Relaxed structures: BiSbO2Se2

In BiSbO2Se2, every Se atom was replaced by S or Te. Each began in the structure of BiSbO2Se2, and the atoms and the lattice relaxed within its symmetry.

BiSbO2Te2 (Cmmm), held on the lattice of BiSbO2Se2, relaxed in PBE:
{"group": "Cmmm", "cell": {"a": 7.453, "b": 10.813, "c": 3.224}, "sites": [["Bi", "2a", 0, 0, 0], ["O", "4g", 0.188, 0.5, 0], ["Sb", "2c", 0, 0.5, 0.5], ["Te", "4j", 0, 0.2414, 0.5]]}
